Computed properties of Ba3Al2Se6 (I4/mmm)

This crystal was derived from Ba3In2O6 (I4/mmm) by replacing In by Al, then replacing O by Se.

Method
r2SCAN: meta-GGA DFT (VASP), gave the structure
HSE06: hybrid DFT (VASP), at the r2SCAN geometry
PBEsol: plane-wave DFT (VASP), relaxed for itself
MACE-MPA-0: machine-learned potential, relaxed for itself

Computing times, on virtual CPUs of a shared Intel Xeon server
Method | k-points | One run
r2SCAN (VASP) | 7×7×7 | 3.4 min on 8 CPUs
PBEsol (VASP) | 7×7×7 | 2.7 min on 4 CPUs
rMGGAC (VASP) | 7×7×7 | 8.1 min on 8 CPUs
r2SCAN+D3(BJ) (VASP) | 7×7×7 | 9.9 min on 4 CPUs
HSE06 (VASP) | 8×8×8 | 2 h on 16 CPUs
MACE-MPA-0 | n/a | under 1 s on 1 CPU
One run is the wall time to compute the 11-atom cell from scratch, at fixed geometry with those k-points, plus any analysis of its bands, orbitals and charges, which differs between methods. HSE06 (VASP) takes its exact exchange from every second k-point along each axis.

A machine-learned potential finds that this structure, once disturbed, distorts and gains at least 50 meV per atom. HSE06 tends to make a metal's bands too wide and its moments too large, so a GGA is often nearer to measurement. The density of states is a broadened average over interpolated bands, and can be 20% or more from the value at the Fermi level itself.

Structure
The crystal is tetragonal (I4/mmm). Its primitive cell in extended XYZ format, in Å:
11
Lattice="-4.9458 0 0 0 -4.9458 0 -2.4729 -2.4729 13.1535" pbc="T T T"
Se -4.946 -4.946 7.899
Se -2.473 -2.473 5.254
Se -4.946 -2.473 2.212
Se -2.473 -4.946 10.941
Se -2.473 -4.946 2.212
Se -4.946 -2.473 10.941
Al -4.946 -4.946 10.248
Al -2.473 -2.473 2.906
Ba 0 0 0
Ba -4.946 -4.946 4.592
Ba -2.473 -2.473 8.562

Properties
Formation energy (eV/atom): r2SCAN gives −1.719, PBEsol gives −1.494, MACE-MPA-0 gives −1.491
Volume per atom (Å³): r2SCAN gives 29.25, PBEsol gives 28.32, MACE-MPA-0 gives 29.86
Bulk modulus (GPa): MACE-MPA-0 gives 41
Density of states within 0.4 eV of E_F (states/eV per atom): r2SCAN gives 0.10, HSE06 gives 0.06, PBEsol gives 0.13

It has no band gap in r2SCAN, and the states at the Fermi level are mainly Se p. It has none in HSE06 either.

Stability
At 0 K, MACE-MPA-0 finds it unstable, with imaginary vibration in a supercell of 44 atoms (down to 75i cm⁻¹).